Relaxed structures: Bi2In2Sb2Se9

In Bi2In2Sb2Se9, a fraction x of the Sb atoms was replaced by Ga. Every composition used one cell of 15 atoms with 2 of these sites, and the atoms and the lattice relaxed.

Bi2In2Sb2Se9 (C2/m), relaxed in HSE06+D3 (VASP):
{"group": "C2/m", "cell": {"a": 20.996, "b": 4.006, "c": 10.006, "beta": 102.37}, "sites": [["Bi", "4i", 0.2011, 0.5, 0.803], ["In", "4i", 0.1292, 0.5, 0.1853], ["Sb", "4i", 0.0325, 0, 0.8061], ["Se", "2b", 0, 0.5, 0], ["Se", "4i", 0.0691, 0.5, 0.6475], ["Se", "4i", 0.091, 0, 0.332], ["Se", "4i", 0.1643, 0, 0.016], ["Se", "4i", 0.2461, 0, 0.6549]]}

Bi2In2GaSbSe9 (Cm), relaxed in rev-vdW-DF2 (Quantum ESPRESSO) (doubtful: two programs disagree under rev-vdW-DF2):
{"group": "Cm", "cell": {"a": 21.132, "b": 3.978, "c": 9.746, "beta": 102.57}, "sites": [["Bi", "2a", 0.1984, 0.5, 0.8055], ["Bi", "2a", 0.2983, 0, 0.196], ["Ga", "2a", 0.0246, 0, 0.7951], ["In", "2a", 0.1317, 0.5, 0.1994], ["In", "2a", 0.368, 0, 0.7985], ["Sb", "2a", 0.4701, 0.5, 0.1911], ["Se", "2a", 0.006, 0.5, 0.9811], ["Se", "2a", 0.0654, 0.5, 0.6666], ["Se", "2a", 0.0924, 0, 0.3523], ["Se", "2a", 0.1631, 0, 0.0197], ["Se", "2a", 0.2405, 0, 0.6409], ["Se", "2a", 0.2587, 0.5, 0.362], ["Se", "2a", 0.3381, 0.5, 0.9825], ["Se", "2a", 0.4109, 0.5, 0.6542], ["Se", "2a", 0.4339, 0, 0.3549]]}

Bi2In2GaSbSe9 (Cm), relaxed in r2SCAN+D3(BJ) (VASP) (doubtful: two programs disagree under rev-vdW-DF2):
{"group": "Cm", "cell": {"a": 21.032, "b": 3.926, "c": 9.868, "beta": 102.5}, "sites": [["Bi", "2a", 0.2019, 0.5, 0.8047], ["Bi", "2a", 0.3017, 0, 0.1939], ["Ga", "2a", 0.4768, 0.5, 0.2024], ["In", "2a", 0.1329, 0.5, 0.1975], ["In", "2a", 0.3693, 0, 0.8078], ["Sb", "2a", 0.0292, 0, 0.809], ["Se", "2a", 0.065, 0.5, 0.6497], ["Se", "2a", 0.0894, 0, 0.3382], ["Se", "2a", 0.1617, 0, 0.0185], ["Se", "2a", 0.2427, 0, 0.6447], ["Se", "2a", 0.2593, 0.5, 0.354], ["Se", "2a", 0.3349, 0.5, 0.9783], ["Se", "2a", 0.4075, 0.5, 0.6559], ["Se", "2a", 0.4348, 0, 0.326], ["Se", "2a", 0.4928, 0, 0.0193]]}

Bi2In2Ga2Se9 (C2/m), unstable to distortion according to a learned potential, relaxed in rev-vdW-DF2 (Quantum ESPRESSO):
{"group": "C2/m", "cell": {"a": 20.711, "b": 3.972, "c": 9.719, "beta": 105.29}, "sites": [["Bi", "4i", 0.1988, 0.5, 0.8046], ["Ga", "4i", 0.0335, 0, 0.8099], ["In", "4i", 0.1282, 0.5, 0.2007], ["Se", "2b", 0, 0.5, 0], ["Se", "4i", 0.0637, 0.5, 0.6661], ["Se", "4i", 0.0857, 0, 0.3415], ["Se", "4i", 0.1515, 0, 0.0044], ["Se", "4i", 0.2392, 0, 0.6394]]}

Bi2In2Ga2Se9 (C2/m), unstable to distortion according to a learned potential, relaxed in r2SCAN+D3(BJ) (VASP):
{"group": "C2/m", "cell": {"a": 20.553, "b": 3.945, "c": 9.796, "beta": 105.45}, "sites": [["Bi", "4i", 0.1991, 0.5, 0.8062], ["Ga", "4i", 0.0341, 0, 0.8116], ["In", "4i", 0.1271, 0.5, 0.1957], ["Se", "2b", 0, 0.5, 0], ["Se", "4i", 0.0643, 0.5, 0.6713], ["Se", "4i", 0.085, 0, 0.3343], ["Se", "4i", 0.1495, 0, 0.0022], ["Se", "4i", 0.2406, 0, 0.6467]]}
